Relaxed structures: Ba2Nb5O9

In Ba2Nb5O9, one Ba atom in 4 was replaced by Ca or La. All runs used one cell of 32 atoms, in which the atoms and the lattice relaxed.

Ba2Nb5O9 (P4/mmm), relaxed in SOGGA (VASP):
{"group": "P4/mmm", "cell": {"a": 4.14, "c": 12.131}, "sites": [["Ba", "2h", 0.5, 0.5, 0.1681], ["Nb", "1a", 0, 0, 0], ["Nb", "2e", 0, 0.5, 0.5], ["Nb", "2g", 0, 0, 0.3356], ["O", "1d", 0.5, 0.5, 0.5], ["O", "2f", 0, 0.5, 0], ["O", "2g", 0, 0, 0.1621], ["O", "4i", 0, 0.5, 0.327]]}

Ca substituting for Ba in Ba2Nb5O9 (P4/mmm), 1 in 4, relaxed in r2SCAN (our DFT code):
{"group": "I4mm", "cell": {"a": 5.897, "c": 24.322}, "sites": [["Ba", "2a", 0, 0, 0.4164], ["Ba", "2a", 0, 0, 0.5828], ["Ba", "2a", 0, 0, 0.9182], ["Ca", "2a", 0, 0, 0.0977], ["Nb", "4b", 0, 0.5, 0.001], ["Nb", "4b", 0, 0.5, 0.1673], ["Nb", "4b", 0, 0.5, 0.3312], ["Nb", "8c", 0.25, 0.25, 0.7491], ["O", "2a", 0, 0, 0.2492], ["O", "2a", 0, 0, 0.748], ["O", "4b", 0, 0.5, 0.081], ["O", "4b", 0, 0.5, 0.4197], ["O", "8c", 0.2433, 0.2433, 0.1612], ["O", "8c", 0.2499, 0.2499, 0.0008], ["O", "8c", 0.25, 0.25, 0.8357]]}

Ca substituting for Ba in Ba2Nb5O9 (P4/mmm), 1 in 4, relaxed in PBEsol (our DFT code):
{"group": "I4mm", "cell": {"a": 5.86, "c": 24.201}, "sites": [["Ba", "2a", 0, 0, 0.4166], ["Ba", "2a", 0, 0, 0.5823], ["Ba", "2a", 0, 0, 0.9186], ["Ca", "2a", 0, 0, 0.0995], ["Nb", "4b", 0, 0.5, 0.0007], ["Nb", "4b", 0, 0.5, 0.1668], ["Nb", "4b", 0, 0.5, 0.3318], ["Nb", "8c", 0.25, 0.25, 0.7492], ["O", "2a", 0, 0, 0.2491], ["O", "2a", 0, 0, 0.7481], ["O", "4b", 0, 0.5, 0.0812], ["O", "4b", 0, 0.5, 0.4191], ["O", "8c", 0.2437, 0.2437, 0.1613], ["O", "8c", 0.2496, 0.2496, 0.5004], ["O", "8c", 0.25, 0.25, 0.8358]]}

Ca substituting for Ba in Ba2Nb5O9 (P4/mmm), 1 in 4, relaxed in SOGGA (VASP):
{"group": "I4mm", "cell": {"a": 5.844, "c": 24.121}, "sites": [["Ba", "2a", 0, 0, 0.4165], ["Ba", "2a", 0, 0, 0.5826], ["Ba", "2a", 0, 0, 0.9183], ["Ca", "2a", 0, 0, 0.0972], ["Nb", "4b", 0, 0.5, 0.0008], ["Nb", "4b", 0, 0.5, 0.1669], ["Nb", "4b", 0, 0.5, 0.3319], ["Nb", "8c", 0.25, 0.25, 0.7492], ["O", "2a", 0, 0, 0.2492], ["O", "2a", 0, 0, 0.7482], ["O", "4b", 0, 0.5, 0.0813], ["O", "4b", 0, 0.5, 0.419], ["O", "8c", 0.244, 0.244, 0.1613], ["O", "8c", 0.2499, 0.2499, 0.0006], ["O", "8c", 0.25, 0.25, 0.836]]}

Ca substituting for Ba in Ba2Nb5O9 (P4/mmm), 1 in 4, relaxed in HSE06 (our DFT code):
{"group": "I4mm", "cell": {"a": 5.871, "c": 24.248}, "sites": [["Ba", "2a", 0, 0, 0.4162], ["Ba", "2a", 0, 0, 0.5828], ["Ba", "2a", 0, 0, 0.918], ["Ca", "2a", 0, 0, 0.0973], ["Nb", "4b", 0, 0.5, 0.001], ["Nb", "4b", 0, 0.5, 0.1677], ["Nb", "4b", 0, 0.5, 0.3309], ["Nb", "8c", 0.25, 0.25, 0.7491], ["O", "2a", 0, 0, 0.2492], ["O", "2a", 0, 0, 0.7479], ["O", "4b", 0, 0.5, 0.0805], ["O", "4b", 0, 0.5, 0.4202], ["O", "8c", 0.2435, 0.2435, 0.1615], ["O", "8c", 0.2499, 0.2499, 0.0009], ["O", "8c", 0.25, 0.25, 0.8355]]}

La substituting for Ba in Ba2Nb5O9 (P4/mmm), 1 in 4, relaxed in r2SCAN (our DFT code):
32
Lattice="-4.1833 4.1849 -0.0063 -4.1833 -4.1849 0.0063 4.1833 -0.0184 12.1286" pbc="T T T"
Nb -2.114 -2.09 0.031
Nb -2.096 2.094 0.024
O -4.197 -2.119 0.121
O -6.325 0.024 0.09
O -2.068 0.024 0.09
O -4.197 2.152 0.06
O -2.008 -2.014 1.992
O -2.202 2.17 1.986
La -0.013 -0.192 2.115
Ba -4.197 -0.023 2.06
O -4.197 -2.156 3.9
O -6.351 -0.004 3.91
O -2.042 -0.004 3.91
O -4.197 2.138 3.921
Nb -2.112 -2.097 4.097
Nb -2.098 2.088 4.09
O -4.197 -0.007 6.042
Nb -0.013 2.085 6.048
Nb -0.013 -2.1 6.064
Nb -2.105 -0.011 6.055
O -0.013 -0.007 6.07
Nb 2.078 -0.011 6.055
Nb -2.103 -2.094 8.04
Nb -2.107 2.09 8.034
O -0.013 -2.095 8.169
O -2.103 -0.002 8.163
O 2.076 -0.002 8.163
O -0.013 2.086 8.157
Ba -4.197 -0.011 10.083
Ba -0.013 -0.001 10.069
O -2.094 -2.089 10.206
O -2.116 2.095 10.2

La substituting for Ba in Ba2Nb5O9 (P4/mmm), 1 in 4, relaxed in PBEsol (our DFT code):
32
Lattice="-4.1538 4.1559 -0.007 -4.1538 -4.1559 0.007 4.1538 -0.0204 12.0664" pbc="T T T"
Nb -2.1 -2.071 0.027
Nb -2.08 2.085 0.02
O -4.167 -2.096 0.112
O -6.28 0.024 0.083
O -2.055 0.024 0.083
O -4.167 2.14 0.055
O -1.984 -1.995 1.991
Ba -4.167 -0.03 2.046
O -2.197 2.161 1.984
La -0.013 -0.228 2.087
O -4.167 -2.132 3.888
O -6.301 -0.004 3.896
O -2.034 -0.004 3.896
O -4.167 2.113 3.906
Nb -2.098 -2.084 4.063
Nb -2.083 2.072 4.056
Nb -0.013 -2.086 6.033
O -4.167 -0.007 6.021
Nb -2.089 -0.012 6.025
O -0.013 -0.007 6.043
Nb 2.063 -0.012 6.025
Nb -0.013 2.07 6.02
Nb -2.088 -2.081 8.02
Nb -2.092 2.075 8.013
O -0.013 -2.082 8.129
O -2.088 -0.003 8.123
O 2.062 -0.003 8.123
O -0.013 2.072 8.118
Ba -4.167 -0.01 10.035
Ba -0.013 -0.001 10.02
O -2.08 -2.077 10.138
O -2.101 2.079 10.131

La substituting for Ba in Ba2Nb5O9 (P4/mmm), 1 in 4, relaxed in SOGGA (VASP):
32
Lattice="-4.1423 4.1443 -0.0067 -4.1423 -4.1443 0.0067 4.1423 -0.0195 12.026" pbc="T T T"
Nb -2.094 -2.065 0.028
Nb -2.075 2.079 0.021
O -4.156 -2.092 0.111
O -6.263 0.022 0.084
O -2.048 0.022 0.084
O -4.156 2.133 0.057
O -1.982 -1.992 1.986
Ba -4.156 -0.027 2.038
O -2.187 2.152 1.979
La -0.013 -0.215 2.083
O -4.156 -2.128 3.87
O -6.286 -0.004 3.878
O -2.026 -0.004 3.878
O -4.156 2.11 3.888
Nb -2.092 -2.077 4.05
Nb -2.077 2.067 4.043
Nb -0.013 -2.08 6.012
O -4.156 -0.007 6.002
Nb -2.084 -0.011 6.004
O -0.013 -0.007 6.024
Nb 2.057 -0.011 6.004
Nb -0.013 2.064 5.999
Nb -2.083 -2.075 7.992
Nb -2.086 2.069 7.986
O -0.013 -2.075 8.103
O -2.083 -0.003 8.097
O 2.056 -0.003 8.097
O -0.013 2.066 8.093
Ba -4.156 -0.009 10.002
Ba -0.013 -0.001 9.989
O -2.075 -2.072 10.101
O -2.094 2.073 10.094

La substituting for Ba in Ba2Nb5O9 (P4/mmm), 1 in 4, relaxed in HSE06 (our DFT code):
32
Lattice="-4.1654 4.1681 -0.0078 -4.1654 -4.1681 0.0078 4.1654 -0.0226 12.0868" pbc="T T T"
Nb -2.11 -2.084 0.029
Nb -2.083 2.084 0.021
O -4.179 -2.11 0.128
O -6.298 0.03 0.093
O -2.06 0.03 0.093
O -4.179 2.15 0.063
O -1.979 -1.988 1.976
O -2.213 2.18 1.969
La -0.013 -0.254 2.105
Ba -4.179 -0.034 2.055
O -4.179 -2.144 3.895
O -6.328 -0.007 3.901
O -2.029 -0.007 3.901
O -4.179 2.127 3.91
Nb -2.106 -2.09 4.093
Nb -2.086 2.078 4.086
Nb -0.013 -2.094 6.045
O -4.179 -0.009 6.016
Nb -2.096 -0.014 6.035
O -0.013 -0.009 6.047
Nb 2.069 -0.014 6.035
Nb -0.013 2.074 6.027
Nb -2.094 -2.087 8.002
Nb -2.098 2.081 7.994
O -0.013 -2.089 8.138
O -2.094 -0.004 8.132
O 2.067 -0.004 8.132
O -0.013 2.076 8.126
Ba -4.179 -0.016 10.038
Ba -0.013 -0.001 10.022
O -2.084 -2.08 10.187
O -2.108 2.089 10.179
